Relaxed structures: Ba3ZrTi2O9

A uniaxial stress strained Ba3ZrTi2O9 along [100]. Positive strain is tensile. The atoms and the rest of the lattice relaxed, so that the only stress is the imposed one.

Ba3ZrTi2O9 (P4mm), unstable to distortion according to a learned potential, relaxed in PBEsol (VASP):
{"group": "P4mm", "cell": {"a": 4.064, "c": 12.171}, "sites": [["Ba", "1b", 0.5, 0.5, 0.1928], ["Ba", "1b", 0.5, 0.5, 0.5171], ["Ba", "1b", 0.5, 0.5, 0.8698], ["O", "1a", 0, 0, 0.1879], ["O", "1a", 0, 0, 0.5117], ["O", "1a", 0, 0, 0.8655], ["O", "2c", 0, 0.5, 0.027], ["O", "2c", 0, 0.5, 0.3525], ["O", "2c", 0, 0.5, 0.6853], ["Ti", "1a", 0, 0, 0.0323], ["Ti", "1a", 0, 0, 0.3578], ["Zr", "1a", 0, 0, 0.6955]]}

Ba3ZrTi2O9 (P4mm), +1% uniaxial strain along [100], relaxed in PBEsol (VASP):
{"group": "Pmm2", "cell": {"a": 4.056, "b": 4.104, "c": 12.12}, "sites": [["Ba", "1d", 0.5, 0.5, 0.1309], ["Ba", "1d", 0.5, 0.5, 0.4834], ["Ba", "1d", 0.5, 0.5, 0.8077], ["O", "1a", 0, 0, 0.1341], ["O", "1a", 0, 0, 0.4878], ["O", "1a", 0, 0, 0.8115], ["O", "1b", 0, 0.5, 0.3118], ["O", "1b", 0, 0.5, 0.647], ["O", "1b", 0, 0.5, 0.9727], ["O", "1c", 0.5, 0, 0.3151], ["O", "1c", 0.5, 0, 0.6475], ["O", "1c", 0.5, 0, 0.973], ["Ti", "1a", 0, 0, 0.6432], ["Ti", "1a", 0, 0, 0.9687], ["Zr", "1a", 0, 0, 0.3056]]}

Ba3ZrTi2O9 (P4mm), +2% uniaxial strain along [100], relaxed in PBEsol (VASP):
{"group": "Pmm2", "cell": {"a": 4.047, "b": 4.145, "c": 12.085}, "sites": [["Ba", "1d", 0.5, 0.5, 0.1312], ["Ba", "1d", 0.5, 0.5, 0.4837], ["Ba", "1d", 0.5, 0.5, 0.808], ["O", "1a", 0, 0, 0.1338], ["O", "1a", 0, 0, 0.4876], ["O", "1a", 0, 0, 0.8111], ["O", "1b", 0, 0.5, 0.3103], ["O", "1b", 0, 0.5, 0.6467], ["O", "1b", 0, 0.5, 0.9726], ["O", "1c", 0.5, 0, 0.3155], ["O", "1c", 0.5, 0, 0.6476], ["O", "1c", 0.5, 0, 0.973], ["Ti", "1a", 0, 0, 0.6437], ["Ti", "1a", 0, 0, 0.9692], ["Zr", "1a", 0, 0, 0.3062]]}

Ba3ZrTi2O9 (P4mm), +3% uniaxial strain along [100], relaxed in PBEsol (VASP):
{"group": "Pmm2", "cell": {"a": 4.039, "b": 4.186, "c": 12.056}, "sites": [["Ba", "1d", 0.5, 0.5, 0.1313], ["Ba", "1d", 0.5, 0.5, 0.4839], ["Ba", "1d", 0.5, 0.5, 0.8081], ["O", "1a", 0, 0, 0.1337], ["O", "1a", 0, 0, 0.4874], ["O", "1a", 0, 0, 0.8109], ["O", "1b", 0, 0.5, 0.3094], ["O", "1b", 0, 0.5, 0.6465], ["O", "1b", 0, 0.5, 0.9725], ["O", "1c", 0.5, 0, 0.3158], ["O", "1c", 0.5, 0, 0.6476], ["O", "1c", 0.5, 0, 0.9729], ["Ti", "1a", 0, 0, 0.644], ["Ti", "1a", 0, 0, 0.9695], ["Zr", "1a", 0, 0, 0.3065]]}

Ba3ZrTi2O9 (P4mm), +3% uniaxial strain along [100], other dimensions held, relaxed in PBEsol (VASP):
{"group": "Pmm2", "cell": {"a": 4.064, "b": 4.186, "c": 12.17}, "sites": [["Ba", "1d", 0.5, 0.5, 0.1296], ["Ba", "1d", 0.5, 0.5, 0.4831], ["Ba", "1d", 0.5, 0.5, 0.8073], ["O", "1a", 0, 0, 0.1347], ["O", "1a", 0, 0, 0.4887], ["O", "1a", 0, 0, 0.8124], ["O", "1b", 0, 0.5, 0.3109], ["O", "1b", 0, 0.5, 0.6468], ["O", "1b", 0, 0.5, 0.9726], ["O", "1c", 0.5, 0, 0.3176], ["O", "1c", 0.5, 0, 0.6481], ["O", "1c", 0.5, 0, 0.9733], ["Ti", "1a", 0, 0, 0.6423], ["Ti", "1a", 0, 0, 0.9678], ["Zr", "1a", 0, 0, 0.3046]]}
